Relaxed structures: BaCdAsF

A uniaxial stress strained BaCdAsF along [001]. Positive strain is tensile. Indices refer to the conventional cell of the ordered crystal (P4/nmm). The atoms and the rest of the lattice relaxed, so that the only stress is the imposed one.

BaCdAsF (P4/nmm), relaxed in r2SCAN (GPAW):
{"group": "P4/nmm", "origin": 2, "cell": {"a": 4.425, "c": 9.659}, "sites": [["As", "2c", 0.25, 0.25, 0.3252], ["Ba", "2c", 0.25, 0.25, 0.8459], ["Cd", "2b", 0.25, 0.75, 0.5], ["F", "2a", 0.25, 0.75, 0]]}

BaCdAsF (P4/nmm), relaxed in rev-vdW-DF2 (CP2K):
{"group": "P4/nmm", "origin": 2, "cell": {"a": 4.462, "c": 9.62}, "sites": [["As", "2c", 0.25, 0.25, 0.3203], ["Ba", "2c", 0.25, 0.25, 0.8453], ["Cd", "2b", 0.25, 0.75, 0.5], ["F", "2a", 0.25, 0.75, 0]]}

BaCdAsF (P4/nmm), +1% uniaxial strain along [001], relaxed in PBEsol (VASP):
{"group": "P4/nmm", "origin": 2, "cell": {"a": 4.367, "c": 9.505}, "sites": [["As", "2c", 0.25, 0.25, 0.3211], ["Ba", "2c", 0.25, 0.25, 0.8453], ["Cd", "2b", 0.25, 0.75, 0.5], ["F", "2a", 0.25, 0.75, 0]]}

BaCdAsF (P4/nmm), +1% uniaxial strain along [001], relaxed in r2SCAN (GPAW):
{"group": "P4/nmm", "origin": 2, "cell": {"a": 4.413, "c": 9.755}, "sites": [["As", "2c", 0.25, 0.25, 0.3261], ["Ba", "2c", 0.25, 0.25, 0.8459], ["Cd", "2b", 0.25, 0.75, 0.5], ["F", "2a", 0.25, 0.75, 0]]}

BaCdAsF (P4/nmm), +1% uniaxial strain along [001], relaxed in rev-vdW-DF2 (CP2K):
{"group": "P4/nmm", "origin": 2, "cell": {"a": 4.451, "c": 9.716}, "sites": [["As", "2c", 0.25, 0.25, 0.3212], ["Ba", "2c", 0.25, 0.25, 0.8453], ["Cd", "2b", 0.25, 0.75, 0.5], ["F", "2a", 0.25, 0.75, 0]]}

BaCdAsF (P4/nmm), +2% uniaxial strain along [001], relaxed in PBEsol (VASP):
{"group": "P4/nmm", "origin": 2, "cell": {"a": 4.356, "c": 9.599}, "sites": [["As", "2c", 0.25, 0.25, 0.322], ["Ba", "2c", 0.25, 0.25, 0.8453], ["Cd", "2b", 0.25, 0.75, 0.5], ["F", "2a", 0.25, 0.75, 0]]}

BaCdAsF (P4/nmm), +2% uniaxial strain along [001], relaxed in r2SCAN (GPAW):
{"group": "P4/nmm", "origin": 2, "cell": {"a": 4.402, "c": 9.852}, "sites": [["As", "2c", 0.25, 0.25, 0.3269], ["Ba", "2c", 0.25, 0.25, 0.8459], ["Cd", "2b", 0.25, 0.75, 0.5], ["F", "2a", 0.25, 0.75, 0]]}

BaCdAsF (P4/nmm), +2% uniaxial strain along [001], relaxed in rev-vdW-DF2 (CP2K):
{"group": "P4/nmm", "origin": 2, "cell": {"a": 4.44, "c": 9.813}, "sites": [["As", "2c", 0.25, 0.25, 0.3221], ["Ba", "2c", 0.25, 0.25, 0.8453], ["Cd", "2b", 0.25, 0.75, 0.5], ["F", "2a", 0.25, 0.75, 0]]}

BaCdAsF (P4/nmm), +3% uniaxial strain along [001], relaxed in PBEsol (VASP):
{"group": "P4/nmm", "origin": 2, "cell": {"a": 4.346, "c": 9.693}, "sites": [["As", "2c", 0.25, 0.25, 0.3229], ["Ba", "2c", 0.25, 0.25, 0.8454], ["Cd", "2b", 0.25, 0.75, 0.5], ["F", "2a", 0.25, 0.75, 0]]}

BaCdAsF (P4/nmm), +3% uniaxial strain along [001], relaxed in r2SCAN (GPAW):
{"group": "P4/nmm", "origin": 2, "cell": {"a": 4.391, "c": 9.949}, "sites": [["As", "2c", 0.25, 0.25, 0.3277], ["Ba", "2c", 0.25, 0.25, 0.8459], ["Cd", "2b", 0.25, 0.75, 0.5], ["F", "2a", 0.25, 0.75, 0]]}

BaCdAsF (P4/nmm), +3% uniaxial strain along [001], relaxed in rev-vdW-DF2 (CP2K):
{"group": "P4/nmm", "origin": 2, "cell": {"a": 4.429, "c": 9.909}, "sites": [["As", "2c", 0.25, 0.25, 0.323], ["Ba", "2c", 0.25, 0.25, 0.8454], ["Cd", "2b", 0.25, 0.75, 0.5], ["F", "2a", 0.25, 0.75, 0]]}

BaCdAsF (P4/nmm), +3% uniaxial strain along [001], other dimensions held, relaxed in PBEsol (VASP):
{"group": "P4/nmm", "origin": 2, "cell": {"a": 4.379, "c": 9.693}, "sites": [["As", "2c", 0.25, 0.25, 0.3236], ["Ba", "2c", 0.25, 0.25, 0.8461], ["Cd", "2b", 0.25, 0.75, 0.5], ["F", "2a", 0.25, 0.75, 0]]}

BaCdAsF (P4/nmm), +3% uniaxial strain along [001], other dimensions held, relaxed in r2SCAN (GPAW):
{"group": "P4/nmm", "origin": 2, "cell": {"a": 4.425, "c": 9.949}, "sites": [["As", "2c", 0.25, 0.25, 0.3284], ["Ba", "2c", 0.25, 0.25, 0.8466], ["Cd", "2b", 0.25, 0.75, 0.5], ["F", "2a", 0.25, 0.75, 0]]}

BaCdAsF (P4/nmm), +3% uniaxial strain along [001], other dimensions held, relaxed in rev-vdW-DF2 (CP2K):
{"group": "P4/nmm", "origin": 2, "cell": {"a": 4.462, "c": 9.909}, "sites": [["As", "2c", 0.25, 0.25, 0.3236], ["Ba", "2c", 0.25, 0.25, 0.8461], ["Cd", "2b", 0.25, 0.75, 0.5], ["F", "2a", 0.25, 0.75, 0]]}
